Relaxed structures: MoPtAl2

Biaxial strain was applied to MoPtAl2 in the (001) plane. Positive strain is tensile. The atoms and the rest of the lattice relaxed, so that the only stress is the imposed one.

MoPtAl2 (P4/mmm), relaxed in PBEsol (our DFT code):
{"group": "P4/mmm", "cell": {"a": 4.186, "c": 3.296}, "sites": [["Al", "2e", 0, 0.5, 0.5], ["Mo", "1a", 0, 0, 0], ["Pt", "1c", 0.5, 0.5, 0]]}

MoPtAl2 (P4/mmm), relaxed in rev-vdW-DF2 (VASP):
{"group": "P4/mmm", "cell": {"a": 4.21, "c": 3.311}, "sites": [["Al", "2e", 0, 0.5, 0.5], ["Mo", "1a", 0, 0, 0], ["Pt", "1c", 0.5, 0.5, 0]]}

MoPtAl2 (P4/mmm), relaxed in r2SCAN-L (VASP):
{"group": "P4/mmm", "cell": {"a": 4.191, "c": 3.344}, "sites": [["Al", "2e", 0, 0.5, 0.5], ["Mo", "1a", 0, 0, 0], ["Pt", "1c", 0.5, 0.5, 0]]}

MoPtAl2 (P4/mmm), relaxed in rSCAN (VASP):
{"group": "P4/mmm", "cell": {"a": 4.182, "c": 3.33}, "sites": [["Al", "2e", 0, 0.5, 0.5], ["Mo", "1a", 0, 0, 0], ["Pt", "1c", 0.5, 0.5, 0]]}

MoPtAl2 (P4/mmm), relaxed in HSEsol+SOC (our DFT code):
{"group": "P4/mmm", "cell": {"a": 4.052, "c": 3.486}, "sites": [["Al", "2e", 0, 0.5, 0.5], ["Mo", "1a", 0, 0, 0], ["Pt", "1c", 0.5, 0.5, 0]]}

MoPtAl2 (P4/mmm), -1% biaxial strain in the (001) plane, relaxed in r2SCAN (our DFT code):
{"group": "P4/mmm", "cell": {"a": 4.125, "c": 3.422}, "sites": [["Al", "2e", 0, 0.5, 0.5], ["Mo", "1a", 0, 0, 0], ["Pt", "1c", 0.5, 0.5, 0]]}

MoPtAl2 (P4/mmm), -1% biaxial strain in the (001) plane, relaxed in PBEsol (our DFT code):
{"group": "P4/mmm", "cell": {"a": 4.144, "c": 3.355}, "sites": [["Al", "2e", 0, 0.5, 0.5], ["Mo", "1a", 0, 0, 0], ["Pt", "1c", 0.5, 0.5, 0]]}

MoPtAl2 (P4/mmm), -1% biaxial strain in the (001) plane, relaxed in rev-vdW-DF2 (VASP):
{"group": "P4/mmm", "cell": {"a": 4.168, "c": 3.368}, "sites": [["Al", "2e", 0, 0.5, 0.5], ["Mo", "1a", 0, 0, 0], ["Pt", "1c", 0.5, 0.5, 0]]}

MoPtAl2 (P4/mmm), -1% biaxial strain in the (001) plane, relaxed in r2SCAN-L (VASP):
{"group": "P4/mmm", "cell": {"a": 4.149, "c": 3.406}, "sites": [["Al", "2e", 0, 0.5, 0.5], ["Mo", "1a", 0, 0, 0], ["Pt", "1c", 0.5, 0.5, 0]]}

MoPtAl2 (P4/mmm), -1% biaxial strain in the (001) plane, relaxed in rSCAN (VASP):
{"group": "P4/mmm", "cell": {"a": 4.14, "c": 3.396}, "sites": [["Al", "2e", 0, 0.5, 0.5], ["Mo", "1a", 0, 0, 0], ["Pt", "1c", 0.5, 0.5, 0]]}

MoPtAl2 (P4/mmm), -1% biaxial strain in the (001) plane, relaxed in HSE06 (our DFT code):
{"group": "P4/mmm", "cell": {"a": 4.038, "c": 3.535}, "sites": [["Al", "2e", 0, 0.5, 0.5], ["Mo", "1a", 0, 0, 0], ["Pt", "1c", 0.5, 0.5, 0]]}

MoPtAl2 (P4/mmm), -1% biaxial strain in the (001) plane, relaxed in HSEsol+SOC (our DFT code):
{"group": "P4/mmm", "cell": {"a": 4.012, "c": 3.52}, "sites": [["Al", "2e", 0, 0.5, 0.5], ["Mo", "1a", 0, 0, 0], ["Pt", "1c", 0.5, 0.5, 0]]}

MoPtAl2 (P4/mmm), -2% biaxial strain in the (001) plane, relaxed in r2SCAN (our DFT code):
{"group": "P4/mmm", "cell": {"a": 4.084, "c": 3.481}, "sites": [["Al", "2e", 0, 0.5, 0.5], ["Mo", "1a", 0, 0, 0], ["Pt", "1c", 0.5, 0.5, 0]]}

MoPtAl2 (P4/mmm), -2% biaxial strain in the (001) plane, relaxed in PBEsol (our DFT code):
{"group": "P4/mmm", "cell": {"a": 4.103, "c": 3.413}, "sites": [["Al", "2e", 0, 0.5, 0.5], ["Mo", "1a", 0, 0, 0], ["Pt", "1c", 0.5, 0.5, 0]]}

MoPtAl2 (P4/mmm), -2% biaxial strain in the (001) plane, relaxed in rev-vdW-DF2 (VASP):
{"group": "P4/mmm", "cell": {"a": 4.126, "c": 3.427}, "sites": [["Al", "2e", 0, 0.5, 0.5], ["Mo", "1a", 0, 0, 0], ["Pt", "1c", 0.5, 0.5, 0]]}

MoPtAl2 (P4/mmm), -2% biaxial strain in the (001) plane, relaxed in r2SCAN-L (VASP):
{"group": "P4/mmm", "cell": {"a": 4.107, "c": 3.463}, "sites": [["Al", "2e", 0, 0.5, 0.5], ["Mo", "1a", 0, 0, 0], ["Pt", "1c", 0.5, 0.5, 0]]}

MoPtAl2 (P4/mmm), -2% biaxial strain in the (001) plane, relaxed in rSCAN (VASP):
{"group": "P4/mmm", "cell": {"a": 4.098, "c": 3.458}, "sites": [["Al", "2e", 0, 0.5, 0.5], ["Mo", "1a", 0, 0, 0], ["Pt", "1c", 0.5, 0.5, 0]]}

MoPtAl2 (P4/mmm), -2% biaxial strain in the (001) plane, relaxed in HSE06 (our DFT code):
{"group": "P4/mmm", "cell": {"a": 3.997, "c": 3.574}, "sites": [["Al", "2e", 0, 0.5, 0.5], ["Mo", "1a", 0, 0, 0], ["Pt", "1c", 0.5, 0.5, 0]]}

MoPtAl2 (P4/mmm), -2% biaxial strain in the (001) plane, relaxed in HSEsol+SOC (our DFT code):
{"group": "P4/mmm", "cell": {"a": 3.971, "c": 3.555}, "sites": [["Al", "2e", 0, 0.5, 0.5], ["Mo", "1a", 0, 0, 0], ["Pt", "1c", 0.5, 0.5, 0]]}

MoPtAl2 (P4/mmm), -3% biaxial strain in the (001) plane, relaxed in r2SCAN (our DFT code):
{"group": "P4/mmm", "cell": {"a": 4.042, "c": 3.53}, "sites": [["Al", "2e", 0, 0.5, 0.5], ["Mo", "1a", 0, 0, 0], ["Pt", "1c", 0.5, 0.5, 0]]}

MoPtAl2 (P4/mmm), -3% biaxial strain in the (001) plane, relaxed in PBEsol (our DFT code):
{"group": "P4/mmm", "cell": {"a": 4.061, "c": 3.466}, "sites": [["Al", "2e", 0, 0.5, 0.5], ["Mo", "1a", 0, 0, 0], ["Pt", "1c", 0.5, 0.5, 0]]}

MoPtAl2 (P4/mmm), -3% biaxial strain in the (001) plane, relaxed in rev-vdW-DF2 (VASP):
{"group": "P4/mmm", "cell": {"a": 4.084, "c": 3.482}, "sites": [["Al", "2e", 0, 0.5, 0.5], ["Mo", "1a", 0, 0, 0], ["Pt", "1c", 0.5, 0.5, 0]]}

MoPtAl2 (P4/mmm), -3% biaxial strain in the (001) plane, relaxed in r2SCAN-L (VASP):
{"group": "P4/mmm", "cell": {"a": 4.065, "c": 3.516}, "sites": [["Al", "2e", 0, 0.5, 0.5], ["Mo", "1a", 0, 0, 0], ["Pt", "1c", 0.5, 0.5, 0]]}

MoPtAl2 (P4/mmm), -3% biaxial strain in the (001) plane, relaxed in rSCAN (VASP):
{"group": "P4/mmm", "cell": {"a": 4.056, "c": 3.51}, "sites": [["Al", "2e", 0, 0.5, 0.5], ["Mo", "1a", 0, 0, 0], ["Pt", "1c", 0.5, 0.5, 0]]}

MoPtAl2 (P4/mmm), -3% biaxial strain in the (001) plane, relaxed in HSE06 (our DFT code):
{"group": "P4/mmm", "cell": {"a": 3.956, "c": 3.613}, "sites": [["Al", "2e", 0, 0.5, 0.5], ["Mo", "1a", 0, 0, 0], ["Pt", "1c", 0.5, 0.5, 0]]}

MoPtAl2 (P4/mmm), -3% biaxial strain in the (001) plane, relaxed in HSEsol+SOC (our DFT code):
{"group": "P4/mmm", "cell": {"a": 3.931, "c": 3.596}, "sites": [["Al", "2e", 0, 0.5, 0.5], ["Mo", "1a", 0, 0, 0], ["Pt", "1c", 0.5, 0.5, 0]]}

MoPtAl2 (P4/mmm), -3% biaxial strain in the (001) plane, other dimensions held, relaxed in r2SCAN (our DFT code):
{"group": "P4/mmm", "cell": {"a": 4.042, "c": 3.36}, "sites": [["Al", "2e", 0, 0.5, 0.5], ["Mo", "1a", 0, 0, 0], ["Pt", "1c", 0.5, 0.5, 0]]}

MoPtAl2 (P4/mmm), -3% biaxial strain in the (001) plane, other dimensions held, relaxed in PBEsol (our DFT code):
{"group": "P4/mmm", "cell": {"a": 4.061, "c": 3.296}, "sites": [["Al", "2e", 0, 0.5, 0.5], ["Mo", "1a", 0, 0, 0], ["Pt", "1c", 0.5, 0.5, 0]]}

MoPtAl2 (P4/mmm), -3% biaxial strain in the (001) plane, other dimensions held, relaxed in rev-vdW-DF2 (VASP):
{"group": "P4/mmm", "cell": {"a": 4.084, "c": 3.311}, "sites": [["Al", "2e", 0, 0.5, 0.5], ["Mo", "1a", 0, 0, 0], ["Pt", "1c", 0.5, 0.5, 0]]}

MoPtAl2 (P4/mmm), -3% biaxial strain in the (001) plane, other dimensions held, relaxed in r2SCAN-L (VASP):
{"group": "P4/mmm", "cell": {"a": 4.065, "c": 3.344}, "sites": [["Al", "2e", 0, 0.5, 0.5], ["Mo", "1a", 0, 0, 0], ["Pt", "1c", 0.5, 0.5, 0]]}

MoPtAl2 (P4/mmm), -3% biaxial strain in the (001) plane, other dimensions held, relaxed in rSCAN (VASP):
{"group": "P4/mmm", "cell": {"a": 4.056, "c": 3.33}, "sites": [["Al", "2e", 0, 0.5, 0.5], ["Mo", "1a", 0, 0, 0], ["Pt", "1c", 0.5, 0.5, 0]]}

MoPtAl2 (P4/mmm), -3% biaxial strain in the (001) plane, other dimensions held, relaxed in HSE06 (our DFT code):
{"group": "P4/mmm", "cell": {"a": 3.956, "c": 3.505}, "sites": [["Al", "2e", 0, 0.5, 0.5], ["Mo", "1a", 0, 0, 0], ["Pt", "1c", 0.5, 0.5, 0]]}

MoPtAl2 (P4/mmm), -3% biaxial strain in the (001) plane, other dimensions held, relaxed in HSEsol+SOC (our DFT code):
{"group": "P4/mmm", "cell": {"a": 3.931, "c": 3.486}, "sites": [["Al", "2e", 0, 0.5, 0.5], ["Mo", "1a", 0, 0, 0], ["Pt", "1c", 0.5, 0.5, 0]]}
